Relaxed structures: SnSi4C3Ge2

In SnSi4C3Ge2, every Sn atom was replaced by Zr, Ta or Pb. Each began in the structure of SnSi4C3Ge2, and the atoms and the lattice relaxed within its symmetry.

SnSi4C3Ge2 (P3m1), unstable to distortion according to a learned potential, relaxed in rev-vdW-DF2 (VASP):
{"group": "P3m1", "cell": {"a": 3.138, "c": 17.505}, "sites": [["C", "1a", 0, 0, 0.6223], ["C", "1a", 0, 0, 0.909], ["C", "1b", "1/3", "2/3", 0.7648], ["Ge", "1b", "1/3", "2/3", 0.0818], ["Ge", "1c", "2/3", "1/3", 0.3151], ["Si", "1a", 0, 0, 0.7973], ["Si", "1b", "1/3", "2/3", 0.653], ["Si", "1b", "1/3", "2/3", 0.9413], ["Si", "1c", "2/3", "1/3", 0.175], ["Sn", "1a", 0, 0, 0.4904]]}
